Relaxed structures: Ga6PAs4Sb

In Ga6PAs4Sb, one Ga atom in 18 (site 1 of 6) was replaced by Ge, Er or Pb. All runs used one cell of 36 atoms, in which the atoms and the lattice relaxed.

Ga6PAs4Sb (Cm), relaxed in r2SCAN:
{"group": "Cm", "cell": {"a": 14.994, "b": 4.023, "c": 9.629, "beta": 105.96}, "sites": [["As", "2a", 0.014, 0, 0.6578], ["As", "2a", 0.2372, 0.5, 0.6029], ["As", "2a", 0.3439, 0, 0.3204], ["As", "2a", 0.4009, 0, 0.9289], ["Ga", "2a", 0.0585, 0.5, 0.0913], ["Ga", "2a", 0.1129, 0.5, 0.7267], ["Ga", "2a", 0.227, 0, 0.4542], ["Ga", "2a", 0.2748, 0, 0.053], ["Ga", "2a", 0.3884, 0.5, 0.7798], ["Ga", "2a", 0.439, 0.5, 0.3944], ["P", "2a", 0.1829, 0.5, 0.9815], ["Sb", "2a", 0.0686, 0, 0.2611]]}

Ga6PAs4Sb (Cm), relaxed in PBEsol:
{"group": "Cm", "cell": {"a": 14.957, "b": 4.014, "c": 9.607, "beta": 105.94}, "sites": [["As", "2a", 0.014, 0, 0.6579], ["As", "2a", 0.2371, 0.5, 0.6028], ["As", "2a", 0.3438, 0, 0.3201], ["As", "2a", 0.401, 0, 0.9293], ["Ga", "2a", 0.0588, 0.5, 0.0911], ["Ga", "2a", 0.1128, 0.5, 0.7268], ["Ga", "2a", 0.2269, 0, 0.4543], ["Ga", "2a", 0.2746, 0, 0.053], ["Ga", "2a", 0.3884, 0.5, 0.78], ["Ga", "2a", 0.4389, 0.5, 0.3944], ["P", "2a", 0.1832, 0.5, 0.9813], ["Sb", "2a", 0.0686, 0, 0.261]]}

Ga6PAs4Sb (Cm), relaxed in r2SCAN+rVV10:
{"group": "Cm", "cell": {"a": 14.942, "b": 4.007, "c": 9.594, "beta": 105.99}, "sites": [["As", "2a", 0.014, 0, 0.6579], ["As", "2a", 0.2371, 0.5, 0.6029], ["As", "2a", 0.3438, 0, 0.3203], ["As", "2a", 0.4009, 0, 0.929], ["Ga", "2a", 0.0586, 0.5, 0.0911], ["Ga", "2a", 0.1129, 0.5, 0.7266], ["Ga", "2a", 0.227, 0, 0.4542], ["Ga", "2a", 0.2749, 0, 0.053], ["Ga", "2a", 0.3884, 0.5, 0.7798], ["Ga", "2a", 0.4389, 0.5, 0.3944], ["P", "2a", 0.183, 0.5, 0.9814], ["Sb", "2a", 0.0685, 0, 0.2612]]}

Ge substituting for Ga (site 1 of 6) in Ga6PAs4Sb (Cm), 1 in 18, relaxed in r2SCAN:
36
Lattice="-7.4755 6.0866 0.0148 7.4755 6.0866 -0.0148 2.6463 0 -9.2654" pbc="T T T"
Ga 6.596 4.058 -8.811
Ga -0.861 6.08 -8.772
Ga 6.615 8.122 -8.787
Ga 3.298 2.011 -8.413
Ga 3.298 6.104 -8.413
Ga 3.267 10.144 -8.439
Sb 2.988 4.058 -6.857
Sb 2.961 8.131 -6.858
Sb -4.514 6.071 -6.843
As -0.529 2.042 -6.296
As -0.529 6.073 -6.296
As -0.532 10.144 -6.305
Ga 0.69 4.058 -5.587
Ga 8.143 6.101 -5.612
Ga 0.668 8.101 -5.597
Ga -2.639 6.042 -5.064
Ga 4.837 8.16 -5.079
Ge 4.845 4.058 -5.01
As -2.876 4.058 -3.665
As 4.59 6.156 -3.694
As -2.886 8.046 -3.679
As 1.138 4.058 -3.159
As -6.357 6.082 -3.154
As 1.118 8.12 -3.169
Ga 2.399 2.016 -2.528
Ga 2.399 6.099 -2.528
Ga 2.409 10.144 -2.532
Ga -1.07 4.058 -2.03
Ga 6.398 6.095 -2.047
Ga -1.077 8.107 -2.033
As -1.285 2.037 -0.655
As -1.285 6.078 -0.655
As -1.31 10.144 -0.684
P -4.692 4.058 -0.161
P 2.794 6.093 -0.177
P -4.681 8.109 -0.162

Ge substituting for Ga (site 1 of 6) in Ga6PAs4Sb (Cm), 1 in 18, relaxed in PBEsol:
36
Lattice="-7.4544 6.078 0.0083 7.4544 6.078 -0.0083 2.6308 0 -9.2387" pbc="T T T"
Ga 6.558 4.052 -8.777
Ga -0.871 6.071 -8.753
Ga 6.583 8.111 -8.761
Ga 3.287 2.004 -8.393
Ga 3.287 6.1 -8.393
Ga 3.257 10.13 -8.416
Sb 2.969 4.052 -6.845
Sb -4.51 6.061 -6.829
Sb 2.944 8.121 -6.838
As -0.531 2.04 -6.285
As -0.531 6.064 -6.285
As -0.534 10.13 -6.287
Ga 0.678 4.052 -5.57
Ga 8.11 6.094 -5.584
Ga 0.656 8.088 -5.576
Ga -2.636 6.035 -5.057
Ga 4.818 8.147 -5.065
Ge 4.819 4.052 -4.999
As -2.871 4.052 -3.657
As 4.576 6.141 -3.683
As -2.878 8.041 -3.675
As 1.117 8.108 -3.155
As 1.133 4.052 -3.149
As -6.338 6.074 -3.147
Ga 2.388 2.017 -2.518
Ga 2.388 6.087 -2.518
Ga 2.4 10.13 -2.521
Ga -1.07 4.052 -2.023
Ga 6.379 6.083 -2.031
Ga -1.076 8.099 -2.022
As -1.283 2.034 -0.653
As -1.283 6.07 -0.653
As -1.309 10.13 -0.673
P -4.671 4.052 -0.165
P 2.795 6.085 -0.176
P -4.66 8.097 -0.167

Pb substituting for Ga (site 1 of 6) in Ga6PAs4Sb (Cm), 1 in 18, relaxed in r2SCAN:
36
Lattice="-7.5246 6.1119 0.0272 7.5246 6.1119 -0.0272 2.6789 0 -9.3411" pbc="T T T"
Ga 6.69 4.075 -8.943
Ga 6.676 8.158 -8.868
Ga -0.848 6.103 -8.841
Ga 3.334 2.034 -8.481
Ga 3.334 6.115 -8.481
Ga 3.289 10.187 -8.52
Sb 2.916 4.075 -6.983
Sb -4.492 6.109 -6.904
Sb 3.032 8.152 -6.931
As -0.337 10.187 -6.49
As -0.527 2.039 -6.343
As -0.527 6.11 -6.343
Ga 8.261 6.137 -5.706
Ga 0.737 8.125 -5.679
Ga 0.677 4.075 -5.639
Ga -2.639 6.038 -5.102
Ga 4.886 8.223 -5.13
Pb 4.932 4.075 -4.983
As -2.893 4.075 -3.687
As 4.567 6.391 -3.587
As -2.958 7.87 -3.559
As 1.15 4.075 -3.19
As -6.435 6.092 -3.187
As 1.09 8.169 -3.215
Ga 2.417 10.187 -2.564
Ga 2.368 1.983 -2.52
Ga 2.368 6.166 -2.52
Ga 6.433 6.155 -2.061
Ga -1.074 4.075 -2.043
Ga -1.091 8.106 -2.034
As -1.308 10.187 -0.736
As -1.28 2.05 -0.641
As -1.28 6.099 -0.641
P -4.731 4.075 -0.166
P 2.802 6.117 -0.172
P -4.722 8.144 -0.145

Pb substituting for Ga (site 1 of 6) in Ga6PAs4Sb (Cm), 1 in 18, relaxed in PBEsol:
36
Lattice="-7.5031 6.0975 0.0227 7.5031 6.0975 -0.0227 2.6657 0 -9.3156" pbc="T T T"
Ga 6.658 4.065 -8.909
Ga -0.849 6.087 -8.82
Ga 6.654 8.14 -8.843
Ga 3.33 2.02 -8.465
Ga 3.33 6.11 -8.465
Ga 3.281 10.162 -8.502
Sb 2.884 4.065 -6.983
Sb -4.493 6.091 -6.89
Sb 3.011 8.137 -6.913
As -0.353 10.162 -6.454
As -0.528 2.034 -6.332
As -0.528 6.096 -6.332
Ga 8.228 6.125 -5.673
Ga 0.725 8.102 -5.651
Ga 0.662 4.065 -5.617
Ga -2.637 6.021 -5.098
Ga 4.866 8.206 -5.121
Pb 4.885 4.065 -4.984
As -2.884 4.065 -3.675
As 4.554 6.364 -3.584
As -2.949 7.863 -3.561
As 1.149 4.065 -3.18
As -6.409 6.077 -3.175
As 1.094 8.151 -3.198
Ga 2.358 1.986 -2.509
Ga 2.358 6.144 -2.509
Ga 2.415 10.162 -2.55
Ga 6.418 6.134 -2.05
Ga -1.068 4.065 -2.037
Ga -1.085 8.094 -2.028
As -1.307 10.162 -0.727
As -1.275 2.045 -0.643
As -1.275 6.085 -0.643
P -4.709 4.065 -0.165
P 2.807 6.105 -0.171
P -4.696 8.123 -0.148

Pb substituting for Ga (site 1 of 6) in Ga6PAs4Sb (Cm), 1 in 18, relaxed in r2SCAN+rVV10:
36
Lattice="-7.495 6.0869 0.0322 7.495 6.0869 -0.0322 2.6746 0 -9.3054" pbc="T T T"
Ga 6.669 4.058 -8.917
Ga -0.836 6.077 -8.807
Ga 6.659 8.125 -8.839
Ga 3.282 10.145 -8.498
Ga 3.334 2.03 -8.444
Ga 3.334 6.086 -8.444
Sb 2.924 4.058 -6.937
Sb -4.476 6.081 -6.878
Sb 3.019 8.121 -6.91
As -0.341 10.145 -6.464
As -0.519 2.032 -6.321
As -0.519 6.084 -6.321
Ga 8.229 6.11 -5.69
Ga 0.735 8.093 -5.657
Ga 0.681 4.058 -5.617
Ga -2.625 6.009 -5.089
Ga 4.87 8.194 -5.121
Pb 4.928 4.058 -4.938
As -2.881 4.058 -3.672
As 4.545 6.377 -3.572
As -2.95 7.826 -3.54
As 1.146 4.058 -3.178
As -6.411 6.066 -3.172
As 1.084 8.137 -3.204
Ga 2.409 10.145 -2.559
Ga 2.354 1.975 -2.512
Ga 2.354 6.141 -2.512
Ga 6.409 6.134 -2.056
Ga -1.069 4.058 -2.034
Ga -1.086 8.069 -2.024
As -1.306 10.145 -0.739
As -1.272 2.046 -0.633
As -1.272 6.07 -0.633
P -4.71 4.058 -0.165
P 2.795 6.093 -0.174
P -4.7 8.11 -0.142
